Relaxed structures: KLaSn2O6

A uniaxial stress strained KLaSn2O6 along [001]. Positive strain is tensile. Indices refer to the conventional cell of the ordered crystal (P4/mmm). The atoms and the rest of the lattice relaxed, so that the only stress is the imposed one.

KLaSn2O6 (P4/mmm), -2% uniaxial strain along [001], relaxed in PBEsol (Quantum ESPRESSO):
{"group": "P4/mmm", "cell": {"a": 4.07, "c": 8.021}, "sites": [["K", "1a", 0, 0, 0], ["La", "1b", 0, 0, 0.5], ["O", "1c", 0.5, 0.5, 0], ["O", "1d", 0.5, 0.5, 0.5], ["O", "4i", 0, 0.5, 0.2838], ["Sn", "2h", 0.5, 0.5, 0.2468]]}

KLaSn2O6 (P4/mmm), -1% uniaxial strain along [001], relaxed in PBEsol (Quantum ESPRESSO):
{"group": "P4/mmm", "cell": {"a": 4.06, "c": 8.103}, "sites": [["K", "1a", 0, 0, 0], ["La", "1b", 0, 0, 0.5], ["O", "1c", 0.5, 0.5, 0], ["O", "1d", 0.5, 0.5, 0.5], ["O", "4i", 0, 0.5, 0.2842], ["Sn", "2h", 0.5, 0.5, 0.2465]]}

KLaSn2O6 (P4/mmm), +1% uniaxial strain along [001], relaxed in PBEsol (Quantum ESPRESSO):
{"group": "P4/mmm", "cell": {"a": 4.04, "c": 8.267}, "sites": [["K", "1a", 0, 0, 0], ["La", "1b", 0, 0, 0.5], ["O", "1c", 0.5, 0.5, 0], ["O", "1d", 0.5, 0.5, 0.5], ["O", "4i", 0, 0.5, 0.2851], ["Sn", "2h", 0.5, 0.5, 0.2458]]}

KLaSn2O6 (P4/mmm), +2% uniaxial strain along [001], relaxed in PBEsol (Quantum ESPRESSO):
{"group": "P4/mmm", "cell": {"a": 4.03, "c": 8.349}, "sites": [["K", "1a", 0, 0, 0], ["La", "1b", 0, 0, 0.5], ["O", "1c", 0.5, 0.5, 0], ["O", "1d", 0.5, 0.5, 0.5], ["O", "4i", 0, 0.5, 0.2855], ["Sn", "2h", 0.5, 0.5, 0.2454]]}

KLaSn2O6 (P4/mmm), +2% uniaxial strain along [001], other dimensions held, relaxed in PBEsol (Quantum ESPRESSO):
{"group": "P4/mmm", "cell": {"a": 4.05, "c": 8.349}, "sites": [["K", "1a", 0, 0, 0], ["La", "1b", 0, 0, 0.5], ["O", "1c", 0.5, 0.5, 0], ["O", "1d", 0.5, 0.5, 0.5], ["O", "4i", 0, 0.5, 0.2858], ["Sn", "2h", 0.5, 0.5, 0.2459]]}
